Relaxed structures: TiCo2Sn

Films of TiCo2Sn with (110) faces were cut to different thicknesses. Each has the bulk's composition, and bare surfaces. The in-plane lattice was held at the bulk's, and all atoms relaxed.

The (110) surface of TiCo2Sn (Fm-3m), 4.3 Å film, spin-polarized, relaxed in PBE (VASP):
8
Lattice="4.3044 0 0 0 6.0873 0 0 0 15.1522" pbc="T T F"
Sn 2.152 3.044 6.217
Ti 2.152 0 6.662
Co 0 1.607 6.718
Co 0 4.48 6.718
Co 2.152 1.437 8.435
Co 2.152 4.651 8.435
Ti 0 3.044 8.49
Sn 0 0 8.935

The (110) surface of TiCo2Sn (Fm-3m), 6.5 Å film, spin-polarized, relaxed in PBE (VASP):
12
Lattice="4.3044 0 0 0 6.0873 0 0 0 17.3044" pbc="T T F"
Sn 2.152 3.044 6.265
Ti 2.152 0 6.609
Co 0 1.587 6.68
Co 0 4.5 6.68
Sn 0 0 8.652
Co 2.152 1.527 8.652
Ti 0 3.044 8.652
Co 2.152 4.56 8.652
Co 0 1.587 10.624
Co 0 4.5 10.624
Ti 2.152 0 10.695
Sn 2.152 3.044 11.039

The (110) surface of TiCo2Sn (Fm-3m), 8.6 Å film, spin-polarized, relaxed in PBE (VASP):
16
Lattice="4.3044 0 0 0 6.0873 0 0 0 19.4565" pbc="T T F"
Sn 2.152 3.044 6.235
Ti 2.152 0 6.595
Co 0 1.583 6.707
Co 0 4.504 6.707
Co 2.152 1.521 8.563
Ti 0 3.044 8.605
Co 2.152 4.567 8.563
Sn 0 0 8.735
Sn 2.152 3.044 10.721
Ti 2.152 0 10.852
Co 0 1.523 10.894
Co 0 4.564 10.894
Co 2.152 1.461 12.75
Co 2.152 4.627 12.75
Ti 0 3.044 12.861
Sn 0 0 13.221
